MoSn4S8Se2 (P3m1)

MoSn4S8Se2 was built from VSn4S8Se2 (P3m1; itself made from SnS2 by substitution) by replacing V by Mo.

How was it computed?
Structure relaxed by r2SCAN+rVV10 in the program VASP. Also run on that structure: the hybrid HSE06 (VASP). Relaxed separately: rev-vdW-DF2 (VASP).

Computing times, on virtual CPUs of a shared Intel Xeon server
Method | k-points | One run
r2SCAN+rVV10 (VASP) | 10×10×1 | not given
rev-vdW-DF2 (VASP) | 10×10×1 | not given
OFR2 (VASP) | 10×10×1 | not given
HSE06 (VASP) | 10×10×1 | not given
PBEsol+DMFT (w2dynamics) | 10×10×1 | 8.9 min on 8 CPUs
One run is the wall time to compute the 15-atom cell from scratch, at fixed geometry with those k-points, plus any analysis of its bands, orbitals and charges, which differs between methods. HSE06 (VASP) takes its exact exchange from every second k-point along each axis. DMFT's k-points and times are for primitive cells, which can have fewer atoms, and one run covers its bands and all the iterations of its loop.

A machine-learned potential finds that this structure, once disturbed, distorts and gains at least 24 meV per atom. The formation energy's elemental references include the S8 molecule. HSE06 tends to make a metal's bands too wide and its moments too large, so a GGA is often nearer to measurement. The density of states is a broadened average over interpolated bands, and can be 20% or more from the value at the Fermi level itself.

Where are the atoms?
The crystal is trigonal (P3m1). Its primitive cell in extended XYZ format, in Å:
15
Lattice="3.6186 0 0 -1.8093 3.1338 0 0 0 29.896" pbc="T T T"
S 1.809 1.045 4.39
S 0 2.089 7.352
S 1.809 1.045 10.401
S 0 2.089 13.361
S 1.809 1.045 16.402
S 1.809 1.045 22.661
S 0 2.089 25.622
S 1.809 1.045 28.454
Mo 0 0 29.769
Se 0 2.089 1.437
Se 0 2.089 19.528
Sn 0 0 5.874
Sn 0 0 11.883
Sn 0 0 17.889
Sn 0 0 24.144

What does the calculation predict?
Method | Formation energy (eV/atom) | Volume per atom (Å³) | Density of states within 0.4 eV of E_F (states/eV per atom)
r2SCAN+rVV10 | −0.528 | 22.60 | 0.16
HSE06 | n/a | n/a | 0.09
rev-vdW-DF2 | −0.464 | 22.48 | 0.21

It has no band gap in r2SCAN+rVV10, and the states at the Fermi level are mainly Mo d. It has none in HSE06 either. Dynamical mean-field theory (PBEsol+DMFT in w2dynamics; U = 3.2 eV and J = 0.53 eV on Mo d; a static U of 3 eV on S p and 3 eV on Se p) describes the paramagnet at 600 K. Such results depend on U and J, and some true Mott insulators stay metals. The paramagnet is a Fermi liquid. It has a mass enhancement of 1.5 and no large unscreened d moment.